Relaxed structures: CdO

Films of CdO with (001) faces were cut to different thicknesses. Each has the bulk's composition, and bare surfaces. The in-plane lattice was held at the bulk's, and all atoms relaxed.

The (001) surface of CdO (Fm-3m), 4.7 Å film, relaxed in r2SCAN+rVV10:
4
Lattice="3.3143 0 0 0 3.3143 0 0 0 15.3535" pbc="T T F"
O 0 0 6.498
Cd 1.657 1.657 6.521
Cd 0 0 8.833
O 1.657 1.657 8.856

The (001) surface of CdO (Fm-3m), 9.4 Å film, relaxed in r2SCAN+rVV10:
8
Lattice="3.3143 0 0 0 3.3143 0 0 0 20.0606" pbc="T T F"
O 0 0 6.509
Cd 1.657 1.657 6.527
Cd 0 0 8.856
O 1.657 1.657 8.86
O 0 0 11.201
Cd 1.657 1.657 11.205
Cd 0 0 13.534
O 1.657 1.657 13.552

The (001) surface of CdO (Fm-3m), 14.1 Å film, relaxed in r2SCAN+rVV10:
12
Lattice="3.3143 0 0 0 3.3143 0 0 0 24.7677" pbc="T T F"
O 0 0 6.518
Cd 1.657 1.657 6.536
Cd 0 0 8.865
O 1.657 1.657 8.868
O 0 0 11.211
Cd 1.657 1.657 11.212
Cd 0 0 13.556
O 1.657 1.657 13.557
O 0 0 15.899
Cd 1.657 1.657 15.902
Cd 0 0 18.232
O 1.657 1.657 18.249

The (001) surface of CdO (Fm-3m), 18.8 Å film, relaxed in r2SCAN+rVV10:
16
Lattice="3.3143 0 0 0 3.3143 0 0 0 29.4747" pbc="T T F"
O 0 0 6.528
Cd 1.657 1.657 6.546
Cd 0 0 8.875
O 1.657 1.657 8.878
O 0 0 11.221
Cd 1.657 1.657 11.222
Cd 0 0 13.565
O 1.657 1.657 13.566
O 0 0 15.909
Cd 1.657 1.657 15.91
Cd 0 0 18.253
O 1.657 1.657 18.254
O 0 0 20.597
Cd 1.657 1.657 20.6
Cd 0 0 22.929
O 1.657 1.657 22.947
